TiSi3C4 (Pmm2)

TiSi3C4 was modelled from GeSi3C4 (Pmm2; itself made from C by substitution) by replacing Ge by Ti.

The geometry is from rev-vdW-DF2 (VASP, 520 eV cutoff) under symmetry constraints.

Computing times, on virtual CPUs of a shared server
Method | k-points | One run
rev-vdW-DF2 (VASP) | 12×6×7 | 2.9 min on 1 CPU
One run is the wall time to compute the 8-atom cell from scratch, at fixed geometry with those k-points, plus any analysis of its bands, orbitals and charges, which differs between methods.

A machine-learned potential finds that this structure, once disturbed, distorts and gains at least 269 meV per atom. The density of states is a broadened average over interpolated bands, and can be 20% or more from the value at the Fermi level itself. The formation energy's elemental references include diamond-cubic C.

The crystal is orthorhombic, Pmm2 (No. 25), with a = 3.189 Å, b = 5.368 Å, c = 5.778 Å. Its sites are C 1d (1/2, 1/2, 0.750), 1b (0, 1/2, 0.213), 1a (0, 0, 0.809), 1a (0, 0, 0.053); Si 1c (1/2, 0, 0.231), 1b (0, 1/2, 0.903), 1c (1/2, 0, 0.636); Ti 1d (1/2, 1/2, 0.404).

Property | rev-vdW-DF2
Formation energy (eV/atom) | 0.450
Volume per atom (Å³) | 12.36
Density of states at E_F (states/eV per atom) | 0.17

It has no band gap in rev-vdW-DF2, and the states at the Fermi level are mainly Ti d and C p. The tight-binding model GFN1-xTB disagrees on the density of states at E_F, giving 0.47 states/eV per atom.

In rev-vdW-DF2 it is unstable against its elements.